Orthorhombic RhCo4Al7 from first principles

RhCo4Al7 was built from IrCu4Al7 (Pmmm; itself made from Al2Cu by substitution) by replacing Cu by Co, then replacing Ir by Rh.

PBE: plane-wave DFT (VASP), gave the structure
SevenNet-l3i5: machine-learned potential, relaxed for itself

Computing times, on virtual CPUs of a shared server
Method | k-points | One run
PBE (VASP) | 8×6×4 | 1.8 min on 6 CPUs
SevenNet-l3i5 | n/a | 1.3 s on 1 CPU
One run is the wall time to compute the 12-atom cell from scratch, at fixed geometry with those k-points, plus any analysis of its bands, orbitals and charges, which differs between methods.

A machine-learned potential finds that this structure, once disturbed, distorts and gains at least 7 meV per atom. The density of states is a broadened average over interpolated bands, and can be 20% or more from the value at the Fermi level itself. The properties listed below are for a state with no moment on Co.

The crystal is orthorhombic (Pmmm). Its primitive cell in JSON:
{"lattice_angstrom": [[-4.1658, 0.0, 0.0], [0.0, -5.2957, 0.0], [0.0, 0.0, 8.1249]], "species": ["Al", "Al", "Al", "Al", "Al", "Al", "Al", "Co", "Co", "Co", "Co", "Rh"], "fractional": [[0.0, 0.5, 0.759], [0.5, 0.0, 0.0], [0.0, 0.0, 0.7473], [0.5, 0.5, 0.5], [0.0, 0.5, 0.241], [0.5, 0.0, 0.5], [0.0, 0.0, 0.2527], [0.0, 0.7614, 0.0], [0.0, 0.2386, 0.0], [0.0, 0.7472, 0.5], [0.0, 0.2528, 0.5], [0.5, 0.5, 0.0]]}

Formation energy (eV/atom): PBE gives −0.351, SevenNet-l3i5 gives −0.427
Volume per atom (Å³): PBE gives 14.94, SevenNet-l3i5 gives 14.96
Bulk modulus (GPa): SevenNet-l3i5 gives 136
Density of states within 0.4 eV of E_F (states/eV per atom): PBE gives 0.64

It has no band gap in PBE, and the states at the Fermi level are mainly Co d and Rh d.

At 0 K, SevenNet-l3i5 finds it unstable, with imaginary vibration at the zone centre (down to 39i cm⁻¹).